Crystal record: Y3Pd4As4 (Immm)

This crystal was built from Y3Ni4As4 (Immm) by replacing Ni by Co, then replacing Co by Pd.

How was it computed?
Structure relaxed by r2SCAN in a DFT program. Relaxed separately: the hybrid HSE06, PBEsol and the machine-learned potential PET-OMat-S.

Computing times, on virtual CPUs of a shared AMD EPYC server
Method | k-points | One run
r2SCAN | 8×8×8 | 98 s on 2 CPUs
PBEsol | 8×8×8 | 1.9 min on 1 CPU
r2SCAN (second run) | 8×8×8 | 76 s on 2 CPUs
HISS | 8×8×8 | 69 s on 16 CPUs
HSE06 | 8×8×8 | 62 s on 16 CPUs
PET-OMat-S | n/a | under 1 s on 1 CPU
PBEsol+DMFT (w2dynamics) | 10×10×10 | not given
One run is the wall time to compute the 11-atom cell from scratch, at fixed geometry with those k-points, plus any analysis of its bands, orbitals and charges, which differs between methods. DMFT's k-points and times are for primitive cells, which can have fewer atoms, and one run covers its bands and all the iterations of its loop.

HSE06 tends to make a metal's bands too wide and its moments too large, so a GGA is often nearer to measurement. The density of states is a broadened average over interpolated bands, and can be 20% or more from the value at the Fermi level itself.

Where are the atoms?
The crystal is orthorhombic, Immm (No. 71), with a = 3.993 Å, b = 4.245 Å, c = 25.253 Å. Its sites are Pd 4i (0, 0, 0.2564), 4j (1/2, 0, 0.0929); As 4i (0, 0, 0.4501), 4j (1/2, 0, 0.1890); Y 2a (0, 0, 0), 4j (0, 1/2, 0.1506).

What does the calculation predict?
Property | r2SCAN | HSE06 | PBEsol | PET-OMat-S
Formation energy (eV/atom) | −1.098 | −1.209 | −1.031 | −0.990
Volume per atom (Å³) | 19.45 | 19.35 | 18.91 | 19.76
Density of states within 0.4 eV of E_F (states/eV per atom) | 0.35 | 0.27 | 0.41 | n/a

It has no band gap in r2SCAN, and the states at the Fermi level are mainly Y d, Pd d and As p. It has none in HISS or HSE06 either. Dynamical mean-field theory (PBEsol+DMFT in w2dynamics; U = 5.1 eV and J = 0.7 eV on Pd d; a static U of 2 eV on As p) describes the paramagnet at 600 K. Such results depend on U and J, and some true Mott insulators stay metals. The paramagnet is a Fermi liquid. It has a mass enhancement of 1.0 and no large unscreened d moment.

What is known of its stability?
At 0 K, PET-OMat-S finds it unstable, with imaginary vibration at the zone centre (down to 55i cm⁻¹).